Relaxed structures: Hg3Zn3Se4Te2

One point defect at a time was put into Hg3Zn3Se4Te2: Te vacancy (next to 2 Hg and 2 Zn); Zn interstitial. The perfect cell has 36 atoms. Its lattice was held, and the atoms relaxed.

A neutral Te vacancy (next to 2 Hg and 2 Zn) in Hg3Zn3Se4Te2 (Cm), 36-atom cell, relaxed in HSE06:
35
Lattice="7.9416 -6.4546 -0.0032 7.9416 6.4546 -0.0032 -2.7689 0 9.8791" pbc="T T T"
Te 3.435 -0.05 0.957
Te 11.376 2.202 0.954
Se 7.878 -4.113 1.506
Se 7.878 -0.19 1.506
Se 7.358 4.303 1.52
Hg 9.874 -2.152 2.02
Hg 12.596 -2.152 2.205
Hg 0.892 -0.021 2.268
Hg 8.834 2.172 2.265
Hg 5.553 -4.268 2.861
Hg 5.553 -0.035 2.861
Se 13.059 -0.05 4.243
Se 5.118 2.202 4.246
Se 5.157 -2.152 4.431
Se 9.683 -2.152 4.906
Se 1.59 -0.018 4.894
Se 9.531 2.17 4.891
Zn 10.878 0.044 5.418
Zn 2.936 2.108 5.421
Zn 2.858 -2.152 5.455
Hg 7.331 -2.152 6.039
Hg -0.883 -0.045 6.044
Hg 7.058 2.197 6.041
Se 6.879 -4.286 7.672
Se 6.879 -0.017 7.672
Se 6.852 4.303 7.732
Te 3.286 -2.152 8.105
Te 11.254 0.038 8.102
Te 3.312 2.113 8.105
Zn 4.651 4.303 8.936
Zn 4.694 -4.27 8.955
Zn 4.694 -0.033 8.955
Zn 8.833 0.449 8.963
Zn 0.891 1.703 8.966
Zn 0.876 -2.152 9.25

A neutral Te vacancy (next to 2 Hg and 2 Zn) in Hg3Zn3Se4Te2 (Cm), 36-atom cell, relaxed in PBEsol:
35
Lattice="7.859 -6.3885 -0.0085 7.859 6.3885 -0.0085 -2.7467 0 9.8015" pbc="T T T"
Te 3.399 -0.05 0.948
Te 11.258 2.179 0.94
Se 7.786 -4.051 1.478
Se 7.786 -0.208 1.478
Se 7.267 4.259 1.495
Hg 9.759 -2.129 1.97
Hg 12.459 -2.129 2.137
Hg 0.875 -0.014 2.247
Hg 8.734 2.143 2.239
Hg 5.489 -4.242 2.855
Hg 5.489 -0.017 2.855
Se 12.929 -0.093 4.194
Se 5.07 2.223 4.203
Se 5.09 -2.129 4.405
Se 9.599 -2.129 4.831
Se 9.446 2.141 4.848
Se 1.587 -0.012 4.856
Zn 2.82 -2.129 5.415
Zn 10.773 0.041 5.364
Zn 2.914 2.088 5.373
Hg 7.269 -2.129 5.978
Hg -0.859 -0.03 6.018
Hg 7 2.16 6.009
Se 6.788 -4.229 7.618
Se 6.788 -0.03 7.618
Se 6.776 4.259 7.682
Te 3.24 -2.129 8.036
Te 11.131 0.032 8.022
Te 3.272 2.098 8.03
Zn 4.622 -4.231 8.877
Zn 4.622 -0.028 8.877
Zn 8.732 0.43 8.897
Zn 0.873 1.7 8.906
Zn 4.597 4.259 8.86
Zn 0.864 -2.129 9.179

A neutral Te vacancy (next to 2 Hg and 2 Zn) in Hg3Zn3Se4Te2 (Cm), 36-atom cell, relaxed in r2SCAN:
35
Lattice="7.9146 -6.4356 -0.0072 7.9146 6.4356 -0.0072 -2.7643 0 9.8815" pbc="T T T"
Te 11.342 2.188 0.947
Te 3.428 -0.043 0.955
Se 7.834 -4.086 1.486
Se 7.834 -0.205 1.486
Se 7.326 4.29 1.501
Hg 9.84 -2.145 1.953
Hg 12.544 -2.145 2.06
Hg 0.886 -0.005 2.278
Hg 8.8 2.15 2.271
Hg 5.528 -4.279 2.898
Hg 5.528 -0.011 2.898
Se 13.01 -0.094 4.242
Se 5.096 2.239 4.249
Se 5.118 -2.145 4.451
Se 9.674 -2.145 4.87
Se 1.602 -0.012 4.907
Se 9.517 2.157 4.9
Zn 10.851 0.038 5.418
Zn 2.936 2.107 5.425
Zn 2.84 -2.145 5.471
Hg 7.332 -2.145 6.012
Hg -0.878 -0.034 6.06
Hg 7.036 2.179 6.053
Se 6.846 -4.256 7.694
Se 6.846 -0.035 7.694
Se 6.828 4.29 7.759
Te 3.261 -2.145 8.109
Te 11.206 0.033 8.097
Te 3.292 2.113 8.104
Zn 4.662 -4.26 8.949
Zn 4.662 -0.03 8.949
Zn 4.635 4.29 8.933
Zn 8.795 0.445 8.963
Zn 0.881 1.7 8.97
Zn 0.869 -2.145 9.266

A neutral Zn interstitial in Hg3Zn3Se4Te2 (Cm), 36-atom cell, relaxed in HSE06:
37
Lattice="7.9416 -6.4546 -0.0032 7.9416 6.4546 -0.0032 -2.7689 0 9.8791" pbc="T T T"
Te 11.373 -2.081 0.824
Te 3.36 0.05 0.79
Te 11.348 2.223 0.847
Se 7.677 0.066 1.328
Se 7.644 -4.233 1.511
Se 7.646 4.369 1.481
Hg 9.019 -2.098 2.317
Hg 1.016 0.06 2.341
Hg 8.984 2.234 2.344
Hg 5.292 0.061 2.709
Hg 5.319 -4.21 2.838
Hg 5.324 4.349 2.853
Se 5.069 -2.085 4.391
Hg 7.754 0.013 4.377
Se 13.033 0.075 4.384
Se 5.24 2.22 4.445
Se 1.632 0.081 4.933
Se 9.673 -2.25 4.962
Se 9.522 2.352 5.03
Zn 2.869 -2.037 5.495
Zn 10.802 0.043 5.499
Zn 2.999 2.157 5.481
Hg -0.792 0 6.108
Zn 7.156 2.236 6.146
Hg 7.106 -2.174 6.235
Se 6.923 0.184 7.646
Se 6.9 4.245 7.615
Se 6.873 -4.299 7.724
Te 3.312 -2.071 8.116
Te 11.24 0.056 8.124
Te 3.292 2.216 8.112
Zn 4.718 0.095 8.78
Zn 4.64 -4.232 8.914
Zn 4.694 4.344 8.869
Zn 0.882 -2.118 9.184
Zn 8.811 0.086 9.225
Zn 0.896 2.224 9.224

A neutral Zn interstitial in Hg3Zn3Se4Te2 (Cm), 36-atom cell, relaxed in PBEsol:
37
Lattice="7.859 -6.3885 -0.0085 7.859 6.3885 -0.0085 -2.7467 0 9.8015" pbc="T T T"
Te 3.301 0.044 0.748
Te 11.239 -2.059 0.794
Te 11.221 2.196 0.82
Se 7.552 0.07 1.292
Se 7.568 -4.186 1.492
Se 7.562 4.315 1.457
Hg 8.907 -2.05 2.298
Hg 1.002 0.052 2.337
Hg 8.884 2.192 2.331
Hg 5.196 0.061 2.69
Hg 5.266 -4.18 2.808
Hg 5.264 4.321 2.818
Hg 7.687 0.025 4.292
Se 5.017 -2.055 4.36
Se 12.884 0.075 4.356
Se 5.183 2.186 4.413
Se 9.586 -2.199 4.932
Se 1.635 0.083 4.906
Se 9.427 2.313 5.009
Zn 2.852 -2.004 5.467
Zn 10.683 0.065 5.463
Zn 2.972 2.123 5.451
Hg -0.78 -0.002 6.078
Zn 7.08 2.194 6.087
Hg 7.061 -2.135 6.172
Se 6.821 4.175 7.546
Se 6.849 0.188 7.57
Se 6.791 -4.25 7.662
Te 3.25 2.202 8.048
Te 3.275 -2.061 8.054
Te 11.13 0.054 8.061
Zn 4.653 0.091 8.676
Zn 4.601 -4.195 8.849
Zn 4.657 4.3 8.796
Zn 0.862 -2.104 9.1
Zn 8.725 0.082 9.138
Zn 0.874 2.201 9.143

A neutral Zn interstitial in Hg3Zn3Se4Te2 (Cm), 36-atom cell, relaxed in r2SCAN:
37
Lattice="7.9146 -6.4356 -0.0072 7.9146 6.4356 -0.0072 -2.7643 0 9.8815" pbc="T T T"
Te 11.324 -2.073 0.792
Te 3.336 0.05 0.774
Te 11.297 2.216 0.822
Se 7.643 0.07 1.286
Se 7.615 -4.218 1.493
Se 7.609 4.352 1.459
Hg 8.983 -2.077 2.328
Hg 1 0.052 2.363
Hg 8.947 2.221 2.366
Hg 5.268 0.057 2.702
Hg 5.289 -4.183 2.823
Hg 5.285 4.339 2.846
Hg 7.73 0.005 4.35
Se 5.027 -2.077 4.407
Se 12.965 0.084 4.382
Se 5.229 2.216 4.464
Se 1.646 0.086 4.95
Se 9.674 -2.254 4.97
Se 9.487 2.352 5.055
Zn 2.852 -2.028 5.516
Zn 10.757 0.048 5.506
Zn 3.007 2.143 5.499
Hg -0.796 -0.008 6.107
Zn 7.137 2.219 6.143
Hg 7.109 -2.174 6.216
Se 6.899 0.193 7.638
Se 6.874 4.216 7.618
Se 6.843 -4.287 7.734
Te 3.3 -2.064 8.121
Te 11.204 0.057 8.12
Te 3.278 2.21 8.116
Zn 4.704 0.096 8.759
Zn 4.624 -4.218 8.913
Zn 4.682 4.331 8.862
Zn 0.875 -2.109 9.181
Zn 8.782 0.088 9.21
Zn 0.888 2.212 9.219
